Crystal record: Sr6MgCdIr2O12 (R32)

This crystal was modelled from Sr3CdIrO6 (R-3c) by replacing 50% of the Cd by Mg in an ordered pattern.

We optimised the atoms and lattice with plane-wave LDA, keeping the symmetry. We then ran r2SCAN on the result. For comparison we relaxed it with the machine-learned potential MACE-MPA-0.

Computing times, on virtual CPUs of a shared Intel Xeon (Granite Rapids) server
Method | k-points | One run
LDA | 5×5×5 | 2.8 min on 2 CPUs
r2SCAN | 5×5×5 | 8.5 min on 2 CPUs
HSE06 | 3×3×3 | 4 min on 6 CPUs
MACE-MPA-0 | n/a | under 1 s on 1 CPU
One run is the wall time to compute the 22-atom cell from scratch, at fixed geometry with those k-points, plus any analysis of its bands, orbitals and charges, which differs between methods.

LDA often misses the gap of magnetic compounds like this one. The spins were started parallel, and another order may lie lower. The k-mesh alone can make changes of about 3% in the density of states, so its trend here is hardly resolved.

{"space_group": "R32 (No. 155, hexagonal axes)", "abc_angstrom": [9.438, 9.438, 11.275], "angles": [90, 90, 120], "sites": [["O", "18f", 0.0196, 0.1732, 0.1324], ["O", "18f", 0.1765, 0.1568, 0.353], ["Sr", "9e", 0, 0.6382, 0.5], ["Sr", "9d", 0, 0.3633, 0], ["Mg", "3a", 0, 0, 0], ["Cd", "3b", 0, 0, 0.5], ["Ir", "6c", 0, 0, 0.2433]]}

At 0 K, MACE-MPA-0 finds no imaginary vibration at the zone centre.

Property | Method and value
Formation energy (eV/atom) | LDA gives −2.474, MACE-MPA-0 gives −2.264
Spin moment per atom (μB) | LDA gives 0.08, r2SCAN gives 0.09
Volume per atom (Å³) | LDA gives 13.18, MACE-MPA-0 gives 14.45
Bulk modulus (GPa) | MACE-MPA-0 gives 104

It has no band gap in LDA, and the states at the Fermi level are mainly Ir d and O p.